Relaxed structures: WP2

Films of WP2 were cut with (100) or (110) faces. Each has the bulk's composition, and bare surfaces. The in-plane lattice was held at the bulk's, and all atoms relaxed.

The (100) surface of WP2 (C2/m), 11.1 Å film, relaxed in r2SCAN:
18
Lattice="7.4737 0 0 0 3.1904 0 0 0 22.5762" pbc="T T F"
P 0.884 1.595 6.552
P 4.119 0 6.74
W 6.588 0 7.007
W 2.902 1.595 8.228
P 5.397 1.595 8.376
P 0.879 0 8.664
P 3.237 0 10.128
P 6.175 1.595 10.479
W 1.203 1.595 10.613
W 5.01 0 11.963
P 0.038 0 12.097
P 2.976 1.595 12.448
P 5.334 1.595 13.912
P 0.816 0 14.2
W 3.311 0 14.348
W 7.099 1.595 15.57
P 2.094 1.595 15.836
P 5.329 0 16.024

The (110) surface of WP2 (C2/m), 8.7 Å film, relaxed in r2SCAN:
18
Lattice="4.5314 -0.0011 0 -1.1101 6.6457 0 0 0 21.0998" pbc="T T F"
P 0.529 0.878 6.592
P -0.578 3.885 7.115
W 2.875 1.747 7.279
P 1.551 3.724 7.868
W 2.896 5.876 8.122
P 1.76 0.037 8.715
P 3.965 1.58 9.441
W 1.756 2.414 10.098
P 3.024 4.54 10.156
P 0.517 4.372 10.944
W 1.785 6.497 11.002
P 0.686 0.686 11.659
P 2.891 2.229 12.385
W 0.645 3.035 12.978
P 1.99 5.188 13.232
W 1.776 0.519 13.821
P -0.413 5.027 13.985
P 4.121 1.388 14.508
